Relaxed structures: SrGeF6

In SrGeF6, every Ge atom was replaced by Ti, Sn or Pb. Each began in the structure of SrGeF6, and the atoms and the lattice relaxed within its symmetry.

SrGeF6 (R-3m), relaxed in PBEsol+U (our DFT code):
{"group": "R-3m", "cell": {"a": 7.129, "c": 6.795}, "sites": [["F", "18h", 0.1001, 0.55, 0.3281], ["Ge", "3b", 0, 0, 0.5], ["Sr", "3a", 0, 0, 0]]}

SrGeF6 (R-3m), relaxed in LDA+U (SIESTA):
{"group": "R-3m", "cell": {"a": 6.981, "c": 6.686}, "sites": [["F", "18h", 0.096, 0.548, 0.3322], ["Ge", "3b", 0, 0, 0.5], ["Sr", "3a", 0, 0, 0]]}

SrTiF6 (R-3m), relaxed in PBEsol+U (our DFT code):
{"group": "R-3m", "cell": {"a": 7.155, "c": 7.001}, "sites": [["F", "18h", 0.0938, 0.5469, 0.3301], ["Sr", "3a", 0, 0, 0], ["Ti", "3b", 0, 0, 0.5]]}

SrTiF6 (R-3m), relaxed in LDA+U (SIESTA):
{"group": "R-3m", "cell": {"a": 7.02, "c": 6.873}, "sites": [["F", "18h", 0.0905, 0.5452, 0.3339], ["Sr", "3a", 0, 0, 0], ["Ti", "3b", 0, 0, 0.5]]}

SrSnF6 (R-3m), unstable to distortion according to a learned potential, relaxed in PBEsol+U (our DFT code):
{"group": "R-3m", "cell": {"a": 7.266, "c": 7.221}, "sites": [["F", "18h", 0.0889, 0.5444, 0.3386], ["Sn", "3b", 0, 0, 0.5], ["Sr", "3a", 0, 0, 0]]}

SrSnF6 (R-3m), unstable to distortion according to a learned potential, relaxed in LDA+U (SIESTA):
{"group": "R-3m", "cell": {"a": 7.111, "c": 7.105}, "sites": [["F", "18h", 0.0863, 0.5431, 0.3452], ["Sn", "3b", 0, 0, 0.5], ["Sr", "3a", 0, 0, 0]]}

SrPbF6 (R-3m), unstable to distortion according to a learned potential, relaxed in PBEsol (GPAW):
{"group": "R-3m", "cell": {"a": 7.333, "c": 7.426}, "sites": [["F", "18h", 0.085, 0.5425, 0.3477], ["Pb", "3b", 0, 0, 0.5], ["Sr", "3a", 0, 0, 0]]}

SrPbF6 (R-3m), unstable to distortion according to a learned potential, relaxed in r2SCAN (our DFT code):
{"group": "R-3m", "cell": {"a": 7.337, "c": 7.449}, "sites": [["F", "18h", 0.0849, 0.5424, 0.3462], ["Pb", "3b", 0, 0, 0.5], ["Sr", "3a", 0, 0, 0]]}

SrPbF6 (R-3m), unstable to distortion according to a learned potential, relaxed in PBEsol+U (our DFT code):
{"group": "R-3m", "cell": {"a": 7.34, "c": 7.445}, "sites": [["F", "18h", 0.0847, 0.5424, 0.3477], ["Pb", "3b", 0, 0, 0.5], ["Sr", "3a", 0, 0, 0]]}

SrPbF6 (R-3m), unstable to distortion according to a learned potential, relaxed in LDA+U (SIESTA):
{"group": "R-3m", "cell": {"a": 7.165, "c": 7.358}, "sites": [["F", "18h", 0.0824, 0.5412, 0.3554], ["Pb", "3b", 0, 0, 0.5], ["Sr", "3a", 0, 0, 0]]}

SrPbF6 (R-3m), held on the lattice of SrGeF6, relaxed in HSE06 (our DFT code):
{"group": "R-3m", "cell": {"a": 7.172, "c": 6.861}, "sites": [["F", "18h", 0.0805, 0.5402, 0.3504], ["Pb", "3b", 0, 0, 0.5], ["Sr", "3a", 0, 0, 0]]}

SrPbF6 (R-3m), held on the lattice of SrGeF6, relaxed in PBEsol (GPAW):
{"group": "R-3m", "cell": {"a": 7.136, "c": 6.799}, "sites": [["F", "18h", 0.078, 0.539, 0.3527], ["Pb", "3b", 0, 0, 0.5], ["Sr", "3a", 0, 0, 0]]}

SrPbF6 (R-3m), held on the lattice of SrGeF6, relaxed in r2SCAN (our DFT code):
{"group": "R-3m", "cell": {"a": 7.105, "c": 6.81}, "sites": [["F", "18h", 0.0777, 0.5388, 0.3517], ["Pb", "3b", 0, 0, 0.5], ["Sr", "3a", 0, 0, 0]]}

SrPbF6 (R-3m), held on the lattice of SrGeF6, relaxed in PBEsol+U (our DFT code):
{"group": "R-3m", "cell": {"a": 7.129, "c": 6.795}, "sites": [["F", "18h", 0.0776, 0.5388, 0.3531], ["Pb", "3b", 0, 0, 0.5], ["Sr", "3a", 0, 0, 0]]}

SrPbF6 (R-3m), held on the lattice of SrGeF6, relaxed in LDA+U (SIESTA):
{"group": "R-3m", "cell": {"a": 6.982, "c": 6.683}, "sites": [["F", "18h", 0.074, 0.537, 0.3567], ["Pb", "3b", 0, 0, 0.5], ["Sr", "3a", 0, 0, 0]]}
